Relaxed structures: Pd3In

Superlattices of Pd3In and Pd3Al were built with (111) interfaces. Each has n planes of In and then n of Al, and n was varied. Each stands free: its atoms and lattice relaxed, so the two kinds of layer share one in-plane lattice. The two pure crystals are given unstrained, in the same structure.

Pd3In (Pm-3m), relaxed in OFR2 (VASP):
{"group": "Pm-3m", "cell": {"a": 3.977}, "sites": [["In", "1a", 0, 0, 0], ["Pd", "3c", 0, 0.5, 0.5]]}

Pd3In (Pm-3m), relaxed in HSE06 (our DFT code):
{"group": "Pm-3m", "cell": {"a": 4.004}, "sites": [["In", "1a", 0, 0, 0], ["Pd", "3c", 0, 0.5, 0.5]]}

Pd6AlIn (Fm-3m), 1 + 1 superlattice, relaxed in PBEsol (our DFT code):
{"group": "Fm-3m", "cell": {"a": 7.826}, "sites": [["Al", "4a", 0, 0, 0], ["In", "4b", 0, 0, 0.5], ["Pd", "24d", 0, 0.25, 0.25]]}

Pd6AlIn (Fm-3m), 1 + 1 superlattice, relaxed in OFR2 (VASP):
{"group": "Fm-3m", "cell": {"a": 7.836}, "sites": [["Al", "4a", 0, 0, 0], ["In", "4b", 0, 0, 0.5], ["Pd", "24d", 0, 0.25, 0.25]]}

Pd6AlIn (Fm-3m), 1 + 1 superlattice, relaxed in HSE06 (our DFT code):
{"group": "Fm-3m", "cell": {"a": 7.884}, "sites": [["Al", "4a", 0, 0, 0], ["In", "4b", 0, 0, 0.5], ["Pd", "24d", 0, 0.25, 0.25]]}

Pd6AlIn (R-3m), 2 + 2 superlattice, relaxed in PBEsol (our DFT code):
{"group": "R-3m", "cell": {"a": 5.539, "c": 27.029}, "sites": [["Al", "6c", 0, 0, 0.3747], ["In", "6c", 0, 0, 0.1253], ["Pd", "18h", 0.0039, 0.5019, 0.3733], ["Pd", "18h", 0.0041, 0.5021, 0.123]]}

Pd6AlIn (R-3m), 2 + 2 superlattice, relaxed in OFR2 (VASP):
{"group": "R-3m", "cell": {"a": 5.547, "c": 27.057}, "sites": [["Al", "6c", 0, 0, 0.3747], ["In", "6c", 0, 0, 0.1254], ["Pd", "18h", 0.0041, 0.502, 0.3732], ["Pd", "18h", 0.0043, 0.5021, 0.1229]]}

Pd6AlIn (R-3m), 2 + 2 superlattice, relaxed in HSE06 (our DFT code):
{"group": "R-3m", "cell": {"a": 5.581, "c": 27.215}, "sites": [["Al", "6c", 0, 0, 0.3745], ["In", "6c", 0, 0, 0.1253], ["Pd", "18h", 0.0041, 0.5021, 0.3732], ["Pd", "18h", 0.0043, 0.5021, 0.1229]]}

Pd3Al (Pm-3m), unstable to distortion according to a learned potential, relaxed in OFR2 (VASP):
{"group": "Pm-3m", "cell": {"a": 3.853}, "sites": [["Al", "1a", 0, 0, 0], ["Pd", "3c", 0, 0.5, 0.5]]}

Pd3Al (Pm-3m), unstable to distortion according to a learned potential, relaxed in HSE06 (our DFT code):
{"group": "Pm-3m", "cell": {"a": 3.873}, "sites": [["Al", "1a", 0, 0, 0], ["Pd", "3c", 0, 0.5, 0.5]]}
